Relaxed structures: NbWO4

Films of NbWO4 with (100) faces were cut to different thicknesses. Each has the bulk's composition, and bare surfaces. Indices refer to the conventional cell of the ordered crystal (Cmmm). On the tetragonal axes of the simpler crystal in which Nb and W aren't told apart, (100) is of the type {110}. The in-plane lattice was held at the bulk's, and all atoms relaxed.

NbWO4 (Cmmm), relaxed in r2SCAN:
{"group": "Cmmm", "cell": {"a": 6.993, "b": 7.056, "c": 2.771}, "sites": [["Nb", "2a", 0, 0, 0], ["O", "4h", 0.2216, 0, 0.5], ["O", "4i", 0, 0.2878, 0], ["W", "2c", 0, 0.5, 0.5]]}

The (100) surface of NbWO4 (Cmmm), 3.5 Å film, relaxed in r2SCAN:
6
Lattice="7.0547 0 0 0 2.7712 0 0 0 16.0758" pbc="T T F"
O 3.527 1.386 6.72
O 1.404 0 8.038
Nb 3.527 0 8.038
O 5.651 0 8.038
W 0 1.386 8.038
O 3.527 1.386 9.356

The (100) surface of NbWO4 (Cmmm), 3.5 Å film, relaxed in PBEsol:
6
Lattice="7.0363 0 0 0 2.7626 0 0 0 16.0758" pbc="T T F"
O 3.518 1.381 6.715
O 1.407 0 8.038
Nb 3.518 0 8.038
O 5.629 0 8.038
W 0 1.381 8.038
O 3.518 1.381 9.361

The (100) surface of NbWO4 (Cmmm), 7.0 Å film, relaxed in r2SCAN:
12
Lattice="7.0547 0 0 0 2.7712 0 0 0 19.564" pbc="T T F"
O 3.527 1.386 6.305
Nb 3.527 0 7.655
O 1.392 0 7.906
O 5.663 0 7.906
W 0 1.386 8.412
O 3.527 1.386 9.299
O 0 1.386 10.265
W 3.527 1.386 11.152
O 2.135 0 11.658
O 4.919 0 11.658
Nb 0 0 11.909
O 0 1.386 13.259

The (100) surface of NbWO4 (Cmmm), 7.0 Å film, relaxed in PBEsol:
12
Lattice="7.0363 0 0 0 2.7626 0 0 0 19.564" pbc="T T F"
O 3.518 1.381 6.324
Nb 3.518 0 7.67
O 1.396 0 7.928
O 5.64 0 7.928
W 0 1.381 8.411
O 3.518 1.381 9.304
O 0 1.381 10.26
W 3.518 1.381 11.153
O 2.122 0 11.636
O 4.914 0 11.636
Nb 0 0 11.894
O 0 1.381 13.24

The (100) surface of NbWO4 (Cmmm), 10.5 Å film, relaxed in r2SCAN:
18
Lattice="7.0547 0 0 0 2.7712 0 0 0 23.0522" pbc="T T F"
O 3.527 1.386 6.592
O 1.418 0 7.781
O 5.637 0 7.781
Nb 3.527 0 7.914
W 0 1.386 8.146
O 3.527 1.386 9.483
O 0 1.386 9.975
Nb 0 0 11.526
O 2.03 0 11.526
O 5.025 0 11.526
W 3.527 1.386 11.526
O 0 1.386 13.077
O 3.527 1.386 13.569
W 0 1.386 14.906
Nb 3.527 0 15.139
O 1.418 0 15.271
O 5.637 0 15.271
O 3.527 1.386 16.46

The (100) surface of NbWO4 (Cmmm), 10.5 Å film, relaxed in PBEsol:
18
Lattice="7.0363 0 0 0 2.7626 0 0 0 23.0522" pbc="T T F"
O 3.518 1.381 6.611
O 1.422 0 7.816
O 5.614 0 7.816
Nb 3.518 0 7.932
W 0 1.381 8.155
O 3.518 1.381 9.498
O 0 1.381 9.987
Nb 0 0 11.526
O 2.027 0 11.526
O 5.009 0 11.526
W 3.518 1.381 11.526
O 0 1.381 13.065
O 3.518 1.381 13.554
W 0 1.381 14.897
Nb 3.518 0 15.12
O 1.422 0 15.236
O 5.614 0 15.236
O 3.518 1.381 16.441

The (100) surface of NbWO4 (Cmmm), 14.0 Å film, relaxed in r2SCAN:
24
Lattice="7.0547 0 0 0 2.7712 0 0 0 26.5404" pbc="T T F"
O 3.527 1.386 6.432
O 1.386 0 7.81
Nb 3.527 0 7.758
O 5.669 0 7.81
W 0 1.386 8.286
O 3.527 1.386 9.315
O 0 1.386 10.1
W 3.527 1.386 11.316
O 2.02 0 11.424
O 5.034 0 11.424
Nb 0 0 11.731
O 0 1.386 13.257
O 3.527 1.386 13.283
Nb 3.527 0 14.81
O 1.507 0 15.117
O 5.548 0 15.117
W 0 1.386 15.224
O 3.527 1.386 16.44
O 0 1.386 17.226
W 3.527 1.386 18.255
O 2.141 0 18.73
O 4.913 0 18.73
Nb 0 0 18.782
O 0 1.386 20.109

The (100) surface of NbWO4 (Cmmm), 14.0 Å film, relaxed in PBEsol:
24
Lattice="7.0363 0 0 0 2.7626 0 0 0 26.5404" pbc="T T F"
O 3.518 1.381 6.464
O 1.393 0 7.845
Nb 3.518 0 7.789
O 5.644 0 7.845
W 0 1.381 8.29
O 3.518 1.381 9.343
O 0 1.381 10.109
W 3.518 1.381 11.336
O 2.02 0 11.43
O 5.016 0 11.43
Nb 0 0 11.72
O 0 1.381 13.238
O 3.518 1.381 13.303
Nb 3.518 0 14.82
O 1.498 0 15.11
O 5.538 0 15.11
W 0 1.381 15.204
O 3.518 1.381 16.431
O 0 1.381 17.197
W 3.518 1.381 18.25
O 2.125 0 18.696
O 4.911 0 18.696
Nb 0 0 18.751
O 0 1.381 20.076
